Tetragonal ScPtSi from first principles

This crystal was modelled from GdPtSi (I41md) by replacing Gd by Sc.

Method
We optimised the atoms and lattice with plane-wave PBEsol in VASP, keeping the symmetry. For comparison we relaxed it with the machine-learned potential MACE-MPA-0 and r2SCAN (VASP).

Computing times, on virtual CPUs of a shared Intel Xeon server
Method | k-points | One run
PBEsol (VASP) | 9×9×9 | 1.7 min on 1 CPU
r2SCAN (VASP) | 9×9×9 | 48 s on 6 CPUs
MACE-MPA-0 | n/a | under 1 s on 1 CPU
One run is the wall time to compute the 6-atom cell from scratch, at fixed geometry with those k-points, plus any analysis of its bands, orbitals and charges, which differs between methods.

A machine-learned potential finds that this structure, once disturbed, distorts and gains at least 37 meV per atom. The density of states is a broadened average over interpolated bands, and can be 20% or more from the value at the Fermi level itself.

Properties
Method | Formation energy (eV/atom) | Volume per atom (Å³) | Density of states at E_F (states/eV per atom)
PBEsol | −1.049 | 17.66 | 0.62
MACE-MPA-0 | −1.025 | 18.21 | n/a
r2SCAN | −1.122 | 18.11 | 0.57

It has no band gap in PBEsol, and the states at the Fermi level are mainly Sc d and Pt d. OFR2 in the program VASP has no result, as it failed a test of convergence.

Stability
At 0 K, MACE-MPA-0 finds almost no stiffness against one strain.

Structure
data_ScPtSi
_symmetry_space_group_name_H-M 'I41md'
_symmetry_Int_Tables_number 109
_cell_length_a 3.796
_cell_length_b 3.796
_cell_length_c 14.705
_cell_angle_alpha 90
_cell_angle_beta 90
_cell_angle_gamma 90
loop_
_atom_site_label
_atom_site_fract_x
_atom_site_fract_y
_atom_site_fract_z
Si1 0 0 0.4227
Sc1 0 0 0.0007
Pt1 0 0 0.5818